Computed properties of TiRuNi3Ga3 (Amm2)

TiRuNi3Ga3 was built from TiRuNi3Al3 (Amm2; itself made from NiAl by substitution) by replacing Al by Ga.

PBEsol: plane-wave DFT (VASP), gave the structure
MACE-MPA-0: machine-learned potential, relaxed for itself

Computing times, on virtual CPUs of a shared Intel Xeon server
Method | k-points | One run
PBEsol (VASP) | 9×8×8 | 2.6 min on 2 CPUs
r2SCAN (VASP) | 9×8×8 | 1.9 min on 12 CPUs
OFR2 (VASP) | 9×8×8 | 2 min on 4 CPUs
MACE-MPA-0 | n/a | under 1 s on 1 CPU
One run is the wall time to compute the 8-atom cell from scratch, at fixed geometry with those k-points, plus any analysis of its bands, orbitals and charges, which differs between methods.

The properties listed below are for a state with no moment on Ni. The density of states is a broadened average over interpolated bands, and can be 20% or more from the value at the Fermi level itself.

The crystal is orthorhombic, Amm2 (No. 38), with a = 4.164 Å, b = 8.480 Å, c = 5.691 Å. Its sites are Ga 4e (1/2, 0.256, 0.006), 2a (0, 0, 0.985); Ti 2a (0, 0, 0.499); Ni 4d (0, 0.245, 0.249), 2b (1/2, 0, 0.758); Ru 2b (1/2, 0, 0.247).

Property | Method and value
Formation energy (eV/atom) | PBEsol gives −0.473, MACE-MPA-0 gives −0.434
Volume per atom (Å³) | PBEsol gives 12.56, MACE-MPA-0 gives 13.05
Bulk modulus (GPa) | MACE-MPA-0 gives 166
Density of states at E_F (states/eV per atom) | PBEsol gives 0.64

It has no band gap in PBEsol.

At 0 K, MACE-MPA-0 finds it unstable, with imaginary vibration in a supercell of 64 atoms (down to 31i cm⁻¹).